Relaxed structures: HfZr3Nb2N6

In HfZr3Nb2N6, every Zr atom was replaced by Ti, V, Ru or Ta. Each began in the structure of HfZr3Nb2N6, and the atoms and the lattice relaxed within its symmetry.

HfV3Nb2N6 (P3m1), unstable to distortion according to a learned potential, relaxed in PBEsol:
{"group": "P3m1", "cell": {"a": 3.006, "c": 14.774}, "sites": [["Hf", "1a", 0, 0, 0.07], ["N", "1a", 0, 0, 0.3422], ["N", "1a", 0, 0, 0.8248], ["N", "1b", "1/3", "2/3", 0.5202], ["N", "1b", "1/3", "2/3", 0.9794], ["N", "1c", "2/3", "1/3", 0.1603], ["N", "1c", "2/3", "1/3", 0.6725], ["Nb", "1b", "1/3", "2/3", 0.2512], ["Nb", "1c", "2/3", "1/3", 0.4311], ["V", "1a", 0, 0, 0.5971], ["V", "1b", "1/3", "2/3", 0.7476], ["V", "1c", "2/3", "1/3", 0.9035]]}

HfTa3Nb2N6 (P3m1), held on the lattice of HfZr3Nb2N6, relaxed in PBEsol:
{"group": "P3m1", "cell": {"a": 3.179, "c": 15.473}, "sites": [["Hf", "1a", 0, 0, 0.0833], ["N", "1a", 0, 0, 0.3376], ["N", "1a", 0, 0, 0.8293], ["N", "1b", "1/3", "2/3", 0.5053], ["N", "1b", "1/3", "2/3", 0.9956], ["N", "1c", "2/3", "1/3", 0.1674], ["N", "1c", "2/3", "1/3", 0.6662], ["Nb", "1b", "1/3", "2/3", 0.2524], ["Nb", "1c", "2/3", "1/3", 0.4187], ["Ta", "1a", 0, 0, 0.5834], ["Ta", "1b", "1/3", "2/3", 0.7478], ["Ta", "1c", "2/3", "1/3", 0.9131]]}
